Computed properties of MgCdGe2As4 (C2)

This crystal was modelled from MgCdGe2As4 (I-4) by rearranging the Mg and Cd atoms into a pattern of space group C2.

Structure relaxed by HSE06 in our DFT code. Relaxed separately: r2SCAN (our DFT code) and the machine-learned potential SevenNet-l3i5+D3(BJ).

Computing times, on virtual CPUs of a shared AMD EPYC server
Method | k-points | One run
HSE06 (our DFT code) | 3×3×3 | 1.8 min on 8 CPUs
HSE06 (VASP) | 2×2×2 | not given
r2SCAN (our DFT code) | 3×3×3 | 2.6 min on 2 CPUs
TASK (GPAW) | 3×3×3 | not given
GLLB-SC (GPAW) | 3×3×3 | not given
r2SCAN+D3(BJ) (our DFT code) | 3×3×3 | 2.2 min on 8 CPUs
DD-r2SCANH (VASP) | 2×2×2 | not given
SevenNet-l3i5+D3(BJ) | n/a | under 1 s on 1 CPU
One run is the wall time to compute the 24-atom cell from scratch, at fixed geometry with those k-points, plus any analysis of its bands, orbitals and charges, which differs between methods. One run of DD-r2SCANH (VASP) leaves out the run for its permittivity. Semilocal runs correct the energies, forces and stresses of HSE06 (VASP) for a coarse k-mesh, and a single run's time leaves them out.

The crystal is monoclinic, C2 (No. 5), with a = 8.454 Å, b = 11.206 Å, c = 13.357 Å, β = 108.4°. Its sites are Mg 4c (0.330, 0.3335, 0.1656), 2a (0, 0.5840, 0); Cd 2b (0, 0.3331, 1/2), 4c (0.169, 0.0831, 0.3315); Ge 4c (0.332, 0.8333, 0.1655), 2b (0, 0.8337, 1/2), 2a (0, 0.0831, 0), 4c (0.167, 0.5836, 0.3324); As 4c (0.101, 0.2080, 0.6771), 4c (0.268, 0.7074, 0.0084), 4c (0.437, 0.2111, 0.3411), 4c (0.073, 0.4586, 0.1747), 4c (0.089, 0.9550, 0.1557), 4c (0.260, 0.4593, 0.4904).

Property | Method and value
Band gap (eV) | HSE06 gives 0.97, r2SCAN gives 0.66
Formation energy (eV/atom) | HSE06 gives −0.254, r2SCAN gives −0.258, SevenNet-l3i5+D3(BJ) gives −0.137
Volume per atom (Å³) | HSE06 gives 25.01, r2SCAN gives 24.94, SevenNet-l3i5+D3(BJ) gives 24.93
Harmonic-mean electron mass (m_e) | r2SCAN gives 0.059

In HSE06 the gap is direct in this ordered cell; the valence edge is mainly As p; the conduction edge is mainly As s and Ge s. LDA in the program VASP disagrees on the band gap, giving 0.07 eV. Local-orbital optB88-vdW in the program CP2K disagrees on the band gap, giving 0.15 eV.

At 0 K, SevenNet-l3i5+D3(BJ) finds no imaginary vibration at the zone centre.